Relaxed structures: Ti7WC4

One point defect at a time was put into Ti7WC4: C vacancy (next to 5 Ti and 1 W); C interstitial. The perfect cell has 24 atoms. Its lattice was held, and the atoms relaxed.

Ti7WC4 (R3m), relaxed in r2SCAN:
{"group": "R3m", "cell": {"a": 6.05, "c": 14.78}, "sites": [["C", "3a", 0, 0, 0.8744], ["C", "9b", 0.002, 0.501, 0.3751], ["Ti", "3a", 0, 0, 0.1171], ["Ti", "9b", 0.0101, 0.505, 0.6252], ["Ti", "9b", 0.1702, 0.3405, 0.4591], ["W", "3a", 0, 0, 0.6303]]}

A neutral C vacancy (next to 5 Ti and 1 W) in Ti7WC4 (R3m), 24-atom cell, relaxed in r2SCAN:
23
Lattice="-6.0502 0 0 3.0251 -5.2396 0 0 3.4931 9.8536" pbc="T T T"
C 1.5 -4.356 0.603
C 0.003 -1.763 0.603
Ti 1.447 -2.657 1.834
Ti -0.08 -0.046 1.779
Ti -1.518 -2.657 1.856
Ti -3.06 0.014 1.856
C -0.021 -3.505 3.051
Ti -0.012 -1.821 4.306
Ti -4.509 0.89 4.292
Ti -1.583 0.901 4.306
W -3.027 -1.748 4.418
C -1.521 -2.615 5.549
C 1.518 -2.617 5.549
C -3.025 -0.01 5.549
Ti -3.028 1.745 6.656
Ti -1.523 -0.879 6.804
Ti 1.564 -0.89 6.8
Ti 0.011 1.799 6.8
C -3.006 -1.736 8.013
W 0.067 0.039 9.232
Ti -2.957 -0.034 9.259
Ti -4.533 2.696 9.259
Ti -1.452 2.655 9.253

A neutral C vacancy (next to 5 Ti and 1 W) in Ti7WC4 (R3m), 24-atom cell, relaxed in PBEsol:
23
Lattice="-6.0065 0 0 3.0033 -5.2018 0 0 3.4679 9.7784" pbc="T T T"
C 1.491 -4.324 0.599
C 0.004 -1.748 0.599
Ti -1.506 -2.631 1.837
Ti 1.441 -2.636 1.823
Ti -3.032 0.011 1.837
Ti -0.073 -0.042 1.769
C -0.024 -3.482 3.026
Ti -0.011 -1.806 4.273
Ti -4.476 0.884 4.264
Ti -1.57 0.894 4.273
W -3.006 -1.735 4.374
C -1.508 -2.596 5.507
C 1.504 -2.599 5.507
C -3.003 -0.008 5.507
Ti -3.006 1.732 6.616
Ti 1.549 -0.882 6.746
Ti 0.01 1.783 6.746
Ti -1.511 -0.872 6.75
C -2.986 -1.724 7.951
Ti -2.938 -0.037 9.192
W 0.061 0.035 9.158
Ti -1.444 2.634 9.181
Ti -4.505 2.676 9.192

A neutral C interstitial in Ti7WC4 (R3m), 24-atom cell, relaxed in r2SCAN:
{"group": "R3m", "cell": {"a": 6.05, "c": 29.561}, "sites": [["C", "3a", 0, 0, 0.1875], ["C", "3a", 0, 0, 0.4371], ["C", "3a", 0, 0, 0.9373], ["C", "9b", 0.1673, 0.3345, 0.0211], ["C", "9b", 0.1677, 0.3355, 0.5207], ["Ti", "3a", 0, 0, 0.0581], ["Ti", "3a", 0, 0, 0.5588], ["Ti", "9b", 0.0042, 0.5021, 0.561], ["Ti", "9b", 0.0072, 0.5036, 0.0634], ["Ti", "9b", 0.1685, 0.337, 0.1474], ["Ti", "9b", 0.1718, 0.3437, 0.6456], ["W", "3a", 0, 0, 0.3169], ["W", "3a", 0, 0, 0.8139]]}

A neutral C interstitial in Ti7WC4 (R3m), 24-atom cell, relaxed in PBEsol:
{"group": "R3m", "cell": {"a": 6.007, "c": 29.335}, "sites": [["C", "3a", 0, 0, 0.1873], ["C", "3a", 0, 0, 0.437], ["C", "3a", 0, 0, 0.9374], ["C", "9b", 0.1671, 0.3341, 0.0211], ["C", "9b", 0.1676, 0.3353, 0.5207], ["Ti", "3a", 0, 0, 0.0586], ["Ti", "3a", 0, 0, 0.5591], ["Ti", "9b", 0.0038, 0.5019, 0.5611], ["Ti", "9b", 0.0065, 0.5032, 0.0633], ["Ti", "9b", 0.1686, 0.3371, 0.1473], ["Ti", "9b", 0.1717, 0.3434, 0.6457], ["W", "3a", 0, 0, 0.3164], ["W", "3a", 0, 0, 0.8138]]}
